Relaxed structures: TaNbMo2

Shear strain was applied to TaNbMo2 between [010] and [001]. The strain is the decrease of the right angle between them, in hundredths of a radian. Indices refer to the conventional cell of the ordered crystal (Pmmm). On the tetragonal axes of the simpler crystal in which Nb and Mo aren't told apart, [001] is of the type <100> and [010] is of the type <100>. Only the atoms relaxed in the strained cells.

TaNbMo2 (Pmmm), +1.5% shear strain between [010] and [001], relaxed in PBEsol (GPAW):
{"group": "P2/m", "cell": {"a": 4.457, "b": 3.196, "c": 4.578, "beta": 90.86}, "sites": [["Mo", "1a", 0, 0, 0], ["Mo", "1f", 0, 0.5, 0.5], ["Nb", "1g", 0.5, 0, 0.5], ["Ta", "1e", 0.5, 0.5, 0]]}

TaNbMo2 (Pmmm), +3% shear strain between [010] and [001], relaxed in PBEsol (GPAW):
{"group": "P2/m", "cell": {"a": 4.458, "b": 3.196, "c": 4.579, "beta": 91.72}, "sites": [["Mo", "1a", 0, 0, 0], ["Mo", "1f", 0, 0.5, 0.5], ["Nb", "1g", 0.5, 0, 0.5], ["Ta", "1e", 0.5, 0.5, 0]]}

TaNbMo2 (Pmmm), +4.5% shear strain between [010] and [001], relaxed in PBEsol (GPAW):
{"group": "P2/m", "cell": {"a": 4.458, "b": 3.196, "c": 4.579, "beta": 92.58}, "sites": [["Mo", "1a", 0, 0, 0], ["Mo", "1f", 0, 0.5, 0.5], ["Nb", "1g", 0.5, 0, 0.5], ["Ta", "1e", 0.5, 0.5, 0]]}
